Orthorhombic Ca2ScC3 from first principles

Ca2ScC3 was modelled from Ca2ScO3 (Immm) by replacing O by C.

Structure relaxed by r2SCAN in our DFT code. Relaxed separately: the hybrid HSE06 (our DFT code).

Computing times, on virtual CPUs of a shared AMD EPYC server
Method | k-points | One run
r2SCAN (our DFT code) | 11×11×11 | 74 s on 1 CPU
rSCAN (VASP) | 11×11×11 | not given
MS1 (VASP) | 11×11×11 | not given
HSE12 (our DFT code) | 9×9×9 | 52 s on 6 CPUs
HSE06 (our DFT code) | 9×9×9 | 43 s on 6 CPUs
One run is the wall time to compute the 6-atom cell from scratch, at fixed geometry with those k-points, plus any analysis of its bands, orbitals and charges, which differs between methods.

The cell's proportions changed by 35% as it relaxed. A machine-learned potential finds that this structure, once disturbed, distorts and gains at least 51 meV per atom. The formation energy's elemental references include diamond-cubic C. The plasma energy is the unscreened one, from the bands' slopes on the Fermi surface, which was sampled on a fine grid of its own, and not on the k-mesh. It is not the plasmon's energy, which is shifted by transitions between bands. Among metals that have been measured, Drude fits to optical data mostly come within 10% of such values for simple and noble metals. They are up to about 40% lower for transition metals and their compounds, and lower still for strongly correlated ones. The mean over directions is a root mean square. The product ρλ of resistivity and mean free path follows from the Fermi surface alone, which was sampled on a fine grid of its own, and not on the k-mesh. It assumes one mean free path λ for all electrons, and gives neither ρ nor λ by itself. The smaller it is, the less resistivity a thin film's or wire's surfaces add. As a guide to real films it is rough: among metals that have been measured, fits to resistivity against thickness match it for some, and are larger for most, at times tenfold. The mean over directions is a harmonic one. HSE06 tends to make a metal's bands too wide and its moments too large, so a GGA is often nearer to measurement.

The crystal is orthorhombic (Immm). Its primitive cell in extended XYZ format, in Å:
6
Lattice="-4.3574 0 0 0 4.7188 0 2.1787 -2.3594 -4.9074" pbc="T T T"
C 0 2.359 0
C 0 2.359 -4.243
C -2.179 0 -0.665
Ca -2.179 2.359 -1.493
Ca 0 0 -3.414
Sc 0 0 0

Method | Formation energy (eV/atom) | Volume per atom (Å³) | Drude plasma energy (mean over directions), in eV | Resistivity times mean free path, ρλ (mean over directions), in 10⁻¹⁶ Ω m²
r2SCAN | 0.066 | 16.82 | 3.13 | 23.9
HSE06 | 0.235 | 17.00 | n/a | n/a

It has no band gap in r2SCAN. It has none in HSE12 or HSE06 either. Local-orbital LDA in the program SIESTA disagrees on the volume per atom, giving 15.48 Å³.

At 0 K, PBEsol in our DFT code finds almost no stiffness against one strain, though the hybrid HSE12 in our DFT code finds no imaginary vibration at the zone centre. In r2SCAN it is unstable against its elements.